Trigonal AlAsGeSe from first principles

This crystal was derived from AlAsSiS (P3m1) by replacing S by Se, then replacing Si by Ge.

The geometry is from HSE06+D3 (VASP, 500 eV cutoff) under symmetry constraints. Single-point runs followed with RPA@r2SCAN (VASP). Values from r2SCAN+D3(BJ) (our DFT code) follow a separate relaxation.

Computing times, on virtual CPUs of a shared AMD EPYC server
Method | k-points | One run
HSE06+D3 (VASP) | 4×4×2 | not given
r2SCAN+D3(BJ) (our DFT code) | 10×10×4 | 37 s on 1 CPU
rSCAN (GPAW) | 10×10×4 | not given
mTASK (VASP) | 10×10×4 | not given
DD-RSH-CAM (our DFT code) | 5×5×2 | 41 s on 1 CPU
RPA@r2SCAN (VASP) | n/a | not given
One run is the wall time to compute the 4-atom cell from scratch, at fixed geometry with those k-points, plus any analysis of its bands, orbitals and charges, which differs between methods. One run of DD-RSH-CAM (our DFT code) leaves out the run for its permittivity. Semilocal runs correct the energies, forces and stresses of HSE06+D3 (VASP) for a coarse k-mesh, and a single run's time leaves them out. The RPA's time for a cell covers about twenty starts of its program, on the primitive cell and several k-meshes, which count as one run.

The RPA's numerical error is about 5 meV per atom in a crystal with a clear gap and 15 in one without, or at times three times that, so it doesn't resolve smaller differences. HSE06+D3 (VASP): In tests on layered crystals, this functional mostly had a layer's own lattice within 1%, but put the layers 2 to 3% too far apart. The HSE06+D3 k-mesh is coarse, which can put its gap about 0.05 eV off.

Property | Method and value
Band gap (eV) | HSE06+D3 gives 1.54, r2SCAN+D3(BJ) gives 1.04
Formation energy (eV/atom) | r2SCAN+D3(BJ) gives −0.452, RPA@r2SCAN gives −0.500
Volume per atom (Å³) | HSE06+D3 gives 24.97, r2SCAN+D3(BJ) gives 24.55
Harmonic-mean electron mass (m_e) | r2SCAN+D3(BJ) gives 0.429

In HSE06+D3 the gap is indirect; the valence edge is mainly Se p, As p and Ge p. Local-orbital optB88-vdW in the program CP2K disagrees on the harmonic-mean electron mass, giving 0.100 m_e. rVV10 in our DFT code disagrees on the harmonic-mean electron mass, giving 0.110 m_e. The cohesive energies that follow leave out zero-point motion and spin-orbit coupling. Auxiliary-field quantum Monte Carlo (AFQMC, in our DFT code with VASP) gives a cohesive energy of 3.76 ± 0.05 eV/atom at the HSE06+D3 geometry, while PBEsol gives 3.94, r2SCAN gives 3.69, Hartree-Fock gives 2.05 and the RPA on Hartree-Fock's orbitals gives 3.36.

At 0 K, HSE06+D3 finds no imaginary vibration at the zone centre.

data_AlAsGeSe
_symmetry_space_group_name_H-M 'P3m1'
_symmetry_Int_Tables_number 156
_cell_length_a 3.763
_cell_length_b 3.763
_cell_length_c 8.146
_cell_angle_alpha 90
_cell_angle_beta 90
_cell_angle_gamma 120
loop_
_atom_site_label
_atom_site_fract_x
_atom_site_fract_y
_atom_site_fract_z
Al1 0 0 0.0101
Ge1 0 0 0.7085
Se1 0.3333 0.6667 0.1451
As1 0.6667 0.3333 0.57